ReFeRhGe (F-43m)

ReFeRhGe was derived from MnFeRhGe (F-43m) by replacing Mn by Re.

We optimised the atoms and lattice with plane-wave PBEsol in our DFT code, keeping the symmetry. For comparison we relaxed it with the hybrid HSE06 (our DFT code) and the machine-learned potential MACE-MPA-0.

Computing times, on virtual CPUs of a shared AMD EPYC server
Method | k-points | One run
PBEsol (our DFT code) | 11×11×11 | 36 s on 1 CPU
r2SCAN (our DFT code) | 11×11×11 | 27 s on 1 CPU
mBEEF (VASP) | 11×11×11 | not given
HISS (our DFT code) | 9×9×9 | 44 s on 8 CPUs
HSE06 (our DFT code) | 9×9×9 | 43 s on 8 CPUs
MACE-MPA-0 | n/a | under 1 s on 1 CPU
PBEsol+DMFT (w2dynamics) | 18×18×18 | not given
One run is the wall time to compute the 4-atom cell from scratch, at fixed geometry with those k-points, plus any analysis of its bands, orbitals and charges, which differs between methods. DMFT's k-points and times are for primitive cells, which can have fewer atoms, and one run covers its bands and all the iterations of its loop.

A machine-learned potential finds that this structure, once disturbed, distorts and gains at least 195 meV per atom. HSE06 tends to make a metal's bands too wide and its moments too large, so a GGA is often nearer to measurement. The density of states is a broadened average over interpolated bands, and can be 20% or more from the value at the Fermi level itself. Bulk ReFeRhGe was computed with parallel spins. At its relaxed geometry under PBEsol, the lower of two antiparallel starts ends about 25 meV per magnetic atom higher, and no other order was tried.

data_ReFeRhGe
_symmetry_space_group_name_H-M 'F-43m'
_symmetry_Int_Tables_number 216
_cell_length_a 5.984
_cell_length_b 5.984
_cell_length_c 5.984
_cell_angle_alpha 90
_cell_angle_beta 90
_cell_angle_gamma 90
loop_
_atom_site_label
_atom_site_fract_x
_atom_site_fract_y
_atom_site_fract_z
Re1 0 0 0
Fe1 0.25 0.25 0.25
Ge1 0 0 0.5
Rh1 0.25 0.25 0.75

At 0 K, PBEsol finds it unstable against strain, though the hybrid HISS in our DFT code finds no imaginary vibration at the zone centre. In PBEsol it is unstable against its elements.

Property | PBEsol | HSE06 | MACE-MPA-0
Formation energy (eV/atom) | 0.229 | n/a | 0.252
Spin moment per atom (μB) | 0.66 | 1.01 | n/a
Volume per atom (Å³) | 13.39 | n/a | 13.89
Density of states at E_F (states/eV per atom) | 1.03 | 0.43 | n/a
Highest phonon at Γ (cm⁻¹) | 185 | n/a | 172

It has no band gap in PBEsol, and the states at the Fermi level are mainly Re d and Rh d. It has none in HISS or HSE06 either. Dynamical mean-field theory (PBEsol+DMFT in w2dynamics; U = 6.6 eV and J = 0.82 eV on Fe d; U = 4.5 eV and J = 0.67 eV on Rh d) describes the paramagnet at 600 K. Such results depend on U and J. The paramagnet is a bad metal, in which d electrons of Fe scatter too strongly to form quasiparticles, so it has no mass enhancement. It has unscreened d moments of up to 1.9 μB.